Relaxed structures: Mn2Fe2Co3

In Mn2Fe2Co3, every Co atom was replaced by Ni, Pd or Pt. Each began in the structure of Mn2Fe2Co3, and the atoms and the lattice relaxed within its symmetry.

Mn2Fe2Co3 (Cm), spin-polarized, relaxed in r2SCAN (doubtful):
{"group": "Cm", "cell": {"a": 16.719, "b": 4.047, "c": 2.522, "beta": 97.96}, "sites": [["Co", "2a", 0.3605, 0.5, 0.5281], ["Co", "2a", 0.4303, 0, 0.2907], ["Co", "2a", 0.4966, 0.5, 0.0056], ["Fe", "2a", 0.0669, 0.5, 0.7735], ["Fe", "2a", 0.2155, 0.5, 0.1414], ["Mn", "2a", 0.1391, 0, 0.4395], ["Mn", "2a", 0.2912, 0, 0.8212]]}

Mn2Fe2Ni3 (started in Imm2), spin-polarized, relaxed in r2SCAN (doubtful):
{"group": "Cm", "cell": {"a": 18.03, "b": 3.605, "c": 2.614, "beta": 98.33}, "sites": [["Fe", "2a", 0.065, 0.5, 0.5653], ["Fe", "2a", 0.2116, 0.5, 0.7119], ["Mn", "2a", 0.1414, 0, 0.1416], ["Mn", "2a", 0.2927, 0, 0.2927], ["Ni", "2a", 0.3614, 0.5, 0.8612], ["Ni", "2a", 0.4298, 0, 0.4295], ["Ni", "2a", 0.4981, 0.5, 0.9978]]}

Mn2Fe2Pd3 (started in Imm2), spin-polarized, relaxed in r2SCAN (doubtful):
{"group": "Cm", "cell": {"a": 18.905, "b": 3.873, "c": 2.75, "beta": 98.36}, "sites": [["Fe", "2a", 0.0723, 0.5, 0.5716], ["Fe", "2a", 0.2074, 0.5, 0.7062], ["Mn", "2a", 0.145, 0, 0.1436], ["Mn", "2a", 0.2866, 0, 0.2876], ["Pd", "2a", 0.0081, 0, 0.0087], ["Pd", "2a", 0.3502, 0.5, 0.8512], ["Pd", "2a", 0.4304, 0, 0.4311]]}

Mn2Fe2Pt3 (started in Imm2), spin-polarized, relaxed in r2SCAN (doubtful):
{"group": "Cm", "cell": {"a": 19.037, "b": 3.888, "c": 2.747, "beta": 98.29}, "sites": [["Fe", "2a", 0.0729, 0.5, 0.5727], ["Fe", "2a", 0.2077, 0.5, 0.7071], ["Mn", "2a", 0.1455, 0, 0.1447], ["Mn", "2a", 0.286, 0, 0.2863], ["Pt", "2a", 0.0097, 0, 0.0099], ["Pt", "2a", 0.3481, 0.5, 0.8489], ["Pt", "2a", 0.4301, 0, 0.4304]]}

Mn2Fe2Pt3 (Cm), held on the lattice of Mn2Fe2Co3, spin-polarized, relaxed in PBEsol:
{"group": "Cm", "cell": {"a": 16.212, "b": 3.885, "c": 2.399, "beta": 97.9}, "sites": [["Fe", "2a", 0.0821, 0.5, 0.4421], ["Fe", "2a", 0.201, 0.5, 0.0562], ["Mn", "2a", 0.1563, 0, 0.514], ["Mn", "2a", 0.2756, 0, 0.13], ["Pt", "2a", 0.0171, 0, 0.8794], ["Pt", "2a", 0.3393, 0.5, 0.6913], ["Pt", "2a", 0.4286, 0, 0.2869]]}

Mn2Fe2Pt3 (Cm), held on the lattice of Mn2Fe2Co3, spin-polarized, relaxed in r2SCAN (doubtful):
{"group": "Cm", "cell": {"a": 16.72, "b": 4.047, "c": 2.522, "beta": 97.95}, "sites": [["Fe", "2a", 0.0784, 0.5, 0.2338], ["Fe", "2a", 0.2062, 0.5, 0.9989], ["Mn", "2a", 0.1484, 0, 0.5924], ["Mn", "2a", 0.2807, 0, 0.2979], ["Pt", "2a", 0.0113, 0, 0.8304], ["Pt", "2a", 0.3453, 0.5, 0.7536], ["Pt", "2a", 0.4295, 0, 0.293]]}
